Relaxed structures: SnSiGe2

The amount of Pb in SnSiGe2 was varied, by putting it in place of one Sn atom (site 3 of 3) in cells of 32 and 16 atoms. In each cell the atoms and the lattice relaxed.

SnSiGe2 (Pmm2), relaxed in r2SCAN+rVV10:
{"group": "Pmm2", "cell": {"a": 4.106, "b": 8.233, "c": 11.64}, "sites": [["Ge", "1c", 0.5, 0, 0.1422], ["Ge", "1c", 0.5, 0, 0.6061], ["Ge", "1d", 0.5, 0.5, 0.1304], ["Ge", "1d", 0.5, 0.5, 0.6208], ["Ge", "2g", 0, 0.2382, 0.3642], ["Ge", "2g", 0, 0.2634, 0.887], ["Si", "1a", 0, 0, 0.488], ["Si", "1b", 0, 0.5, 0.0103], ["Si", "2h", 0.5, 0.2484, 0.2502], ["Sn", "1a", 0, 0, 0.0096], ["Sn", "1b", 0, 0.5, 0.4896], ["Sn", "2h", 0.5, 0.2486, 0.7501]]}

SnSiGe2 (Pmm2), relaxed in HISS:
{"group": "Pmm2", "cell": {"a": 4.094, "b": 8.202, "c": 11.629}, "sites": [["Ge", "1c", 0.5, 0, 0.1415], ["Ge", "1c", 0.5, 0, 0.607], ["Ge", "1d", 0.5, 0.5, 0.13], ["Ge", "1d", 0.5, 0.5, 0.6209], ["Ge", "2g", 0, 0.2388, 0.3646], ["Ge", "2g", 0, 0.2626, 0.8864], ["Si", "1a", 0, 0, 0.4884], ["Si", "1b", 0, 0.5, 0.0097], ["Si", "2h", 0.5, 0.2484, 0.2502], ["Sn", "1a", 0, 0, 0.0095], ["Sn", "1b", 0, 0.5, 0.4902], ["Sn", "2h", 0.5, 0.2489, 0.7501]]}

Pb substituting for Sn (site 3 of 3) in SnSiGe2 (Pmm2), 12.5% Pb, relaxed in r2SCAN:
32
Lattice="8.2587 0 0 0 -8.2755 0.0044 -4.1293 0.0063 -11.714" pbc="T T T"
Sn -0.009 -8.267 -11.587
Sn 4.138 -8.267 -11.587
Si -0.008 -4.142 -11.581
Si 4.137 -4.142 -11.581
Ge -2.065 -4.144 -10.169
Ge 2.065 -4.133 -10.189
Ge 2.065 0 -10.054
Ge -2.065 -8.263 -10.026
Si -2.065 -6.217 -8.762
Si 2.065 -6.218 -8.797
Si -2.065 -2.05 -8.78
Si 2.065 -2.05 -8.785
Ge 0.013 -6.299 -7.454
Ge 4.116 -6.299 -7.454
Ge 0.002 -1.966 -7.448
Ge 4.128 -1.966 -7.448
Si 0.008 -8.264 -6.006
Si 4.121 -8.264 -6.006
Sn 0.01 -4.137 -5.986
Sn 4.119 -4.137 -5.986
Ge 6.194 -8.229 -4.651
Ge 2.065 -8.271 -4.609
Ge 6.194 -4.165 -4.472
Ge 2.065 -4.134 -4.436
Sn 2.065 -6.214 -2.924
Sn 6.194 -6.211 -2.924
Sn 2.065 -2.056 -2.926
Pb 6.194 -2.042 -2.926
Ge 0.002 -6.1 -1.32
Ge 4.128 -6.1 -1.32
Ge 0.039 -2.186 -1.286
Ge 4.091 -2.186 -1.286

Pb substituting for Sn (site 3 of 3) in SnSiGe2 (Pmm2), 12.5% Pb, relaxed in PBEsol:
32
Lattice="8.2528 0 0 0 -8.2621 0.004 -4.1264 0.0057 -11.6775" pbc="T T T"
Sn -0.01 -8.255 -11.547
Sn 4.136 -8.255 -11.547
Si -0.008 -4.138 -11.539
Si 4.135 -4.138 -11.539
Ge 2.063 -4.127 -10.157
Ge -2.063 -4.139 -10.136
Ge -2.063 -8.249 -9.988
Ge 2.063 -0.002 -10.018
Si 2.063 -6.204 -8.771
Si -2.063 -2.052 -8.753
Si 2.063 -2.052 -8.758
Si -2.063 -6.202 -8.732
Ge 0.014 -6.291 -7.436
Ge 4.112 -6.291 -7.436
Ge 0.001 -1.963 -7.43
Ge 4.125 -1.963 -7.43
Si 0.009 -8.252 -5.99
Si 4.118 -8.252 -5.99
Sn 0.011 -4.131 -5.971
Sn 4.116 -4.131 -5.971
Ge 2.063 -8.258 -4.6
Ge 6.19 -8.213 -4.643
Ge 6.19 -4.156 -4.458
Ge 2.063 -4.128 -4.421
Sn 2.063 -6.208 -2.915
Sn 6.19 -6.202 -2.914
Sn 2.063 -2.049 -2.917
Pb 6.19 -2.032 -2.916
Ge 0.002 -6.09 -1.315
Ge 4.125 -6.09 -1.315
Ge 0.038 -2.184 -1.281
Ge 4.088 -2.184 -1.281

Pb substituting for Sn (site 3 of 3) in SnSiGe2 (Pmm2), 12.5% Pb, relaxed in HSE06:
32
Lattice="8.2559 0 0 0 -8.2647 0 -4.1279 0 -11.7162" pbc="T T T"
Sn -0.008 -8.261 -11.595
Sn 4.136 -8.261 -11.595
Si -0.007 -4.141 -11.588
Si 4.135 -4.141 -11.588
Ge -2.064 -4.142 -10.175
Ge 2.064 -4.133 -10.193
Ge 2.064 -0.005 -10.069
Ge -2.064 -8.257 -10.045
Si -2.064 -6.214 -8.767
Si 2.064 -6.217 -8.8
Si -2.064 -2.051 -8.781
Si 2.064 -2.051 -8.787
Ge 0.013 -6.292 -7.456
Ge 4.115 -6.292 -7.456
Ge 0.002 -1.971 -7.449
Ge 4.126 -1.971 -7.449
Si 0.007 -8.259 -6.005
Si 4.12 -8.259 -6.005
Sn 0.01 -4.136 -5.985
Sn 4.118 -4.136 -5.985
Ge 6.192 -8.224 -4.64
Ge 2.064 0.001 -4.603
Ge 6.192 -4.161 -4.481
Ge 2.064 -4.132 -4.446
Sn 2.064 -6.203 -2.926
Sn 6.192 -6.2 -2.924
Sn 2.064 -2.063 -2.925
Pb 6.192 -2.051 -2.925
Ge 0.002 -6.093 -1.329
Ge 4.126 -6.093 -1.329
Ge 0.036 -2.178 -1.297
Ge 4.092 -2.178 -1.297

Pb substituting for Sn (site 3 of 3) in SnSiGe2 (Pmm2), 12.5% Pb, relaxed in HISS:
32
Lattice="8.1993 0 0 0 -8.2118 0.0014 -4.0996 0.002 -11.6594" pbc="T T T"
Sn -0.008 -8.206 -11.542
Sn 4.107 -8.206 -11.542
Si -0.007 -4.113 -11.535
Si 4.106 -4.113 -11.535
Ge -2.05 -4.114 -10.128
Ge 2.05 -4.105 -10.144
Ge -2.05 -8.203 -9.997
Ge 2.05 -0.003 -10.019
Si 2.05 -6.175 -8.755
Si -2.05 -6.172 -8.726
Si -2.05 -2.038 -8.74
Si 2.05 -2.038 -8.745
Ge 0.011 -6.249 -7.414
Ge 4.088 -6.249 -7.414
Ge 0.002 -1.958 -7.41
Ge 4.098 -1.958 -7.41
Si 0.008 -8.205 -5.971
Si 4.092 -8.205 -5.971
Sn 0.009 -4.107 -5.953
Sn 4.091 -4.107 -5.953
Ge 6.149 -8.173 -4.61
Ge 2.05 0.001 -4.577
Ge 6.149 -4.132 -4.451
Ge 2.05 -4.105 -4.42
Sn 2.05 -6.165 -2.912
Sn 6.149 -6.162 -2.911
Sn 2.05 -2.047 -2.912
Pb 6.149 -2.034 -2.911
Ge 0.002 -6.056 -1.324
Ge 4.098 -6.056 -1.324
Ge 0.034 -2.162 -1.294
Ge 4.066 -2.162 -1.294

Pb substituting for Sn (site 3 of 3) in SnSiGe2 (Pmm2), 25% Pb, relaxed in r2SCAN:
16
Lattice="4.1323 0 0 0 8.2879 -0.0086 0 -0.0123 11.7592" pbc="T T T"
Sn 0 0.003 0.134
Si 0 4.121 0.138
Ge 2.066 4.128 1.54
Ge 2.066 -0.001 1.683
Si 2.066 2.052 2.94
Si 2.066 6.226 2.934
Ge 0 1.973 4.262
Ge 0 6.31 4.273
Si 0 0.011 5.712
Sn 0 4.132 5.736
Ge 2.066 0.041 7.087
Ge 2.066 4.108 7.267
Sn 2.066 2.06 8.818
Pb 2.066 6.235 8.812
Ge 0 2.161 10.428
Ge 0 6.08 10.497

Pb substituting for Sn (site 3 of 3) in SnSiGe2 (Pmm2), 25% Pb, relaxed in PBEsol:
16
Lattice="4.1172 0 0 0 8.2864 -0.0101 0 -0.0144 11.7444" pbc="T T T"
Sn 0 0.002 0.134
Si 0 4.116 0.141
Ge 2.059 4.126 1.541
Ge 2.059 -0.002 1.693
Si 2.059 2.056 2.936
Si 2.059 6.219 2.926
Ge 0 1.969 4.254
Ge 0 6.309 4.264
Si 0 0.01 5.697
Sn 0 4.131 5.721
Ge 2.059 0.045 7.069
Ge 2.059 4.11 7.263
Sn 2.059 2.056 8.805
Pb 2.059 6.243 8.796
Ge 0 2.158 10.419
Ge 0 6.071 10.492

Pb substituting for Sn (site 3 of 3) in SnSiGe2 (Pmm2), 25% Pb, relaxed in r2SCAN+rVV10:
16
Lattice="4.1171 0 0 0 8.2585 -0.0093 0 -0.0133 11.7152" pbc="T T T"
Sn 0 0.002 0.131
Si 0 4.106 0.138
Ge 2.059 4.113 1.535
Ge 2.059 -0.001 1.677
Si 2.059 2.046 2.929
Si 2.059 6.201 2.922
Ge 0 1.966 4.246
Ge 0 6.287 4.256
Si 0 0.01 5.692
Sn 0 4.118 5.715
Ge 2.059 0.041 7.059
Ge 2.059 4.095 7.241
Sn 2.059 2.051 8.785
Pb 2.059 6.216 8.778
Ge 0 2.152 10.389
Ge 0 6.056 10.456

Pb substituting for Sn (site 3 of 3) in SnSiGe2 (Pmm2), 25% Pb, relaxed in HSE06:
16
Lattice="4.1357 0 0 0 8.2722 0.0015 0 0.0021 11.7292" pbc="T T T"
Sn 0 0.008 0.13
Si 0 4.12 0.14
Ge 2.068 4.127 1.541
Ge 2.068 0.005 1.66
Si 2.068 2.05 2.937
Si 2.068 6.222 2.938
Ge 0 1.975 4.257
Ge 0 6.3 4.273
Si 0 0.012 5.71
Sn 0 4.13 5.731
Ge 2.068 0.041 7.09
Ge 2.068 4.107 7.242
Sn 2.068 2.07 8.804
Pb 2.068 6.214 8.803
Ge 0 2.176 10.399
Ge 0 6.091 10.459

Pb substituting for Sn (site 3 of 3) in SnSiGe2 (Pmm2), 25% Pb, relaxed in HISS:
16
Lattice="4.1096 0 0 0 8.2209 0.0031 0 0.0044 11.664" pbc="T T T"
Sn 0 0.008 0.128
Si 0 4.094 0.134
Ge 2.055 4.102 1.529
Ge 2.055 0.005 1.652
Si 2.055 2.04 2.921
Si 2.055 6.181 2.922
Ge 0 1.967 4.237
Ge 0 6.259 4.252
Si 0 0.011 5.681
Sn 0 4.106 5.705
Ge 2.055 0.041 7.053
Ge 2.055 4.085 7.209
Sn 2.055 2.056 8.754
Pb 2.055 6.181 8.754
Ge 0 2.16 10.338
Ge 0 6.06 10.398
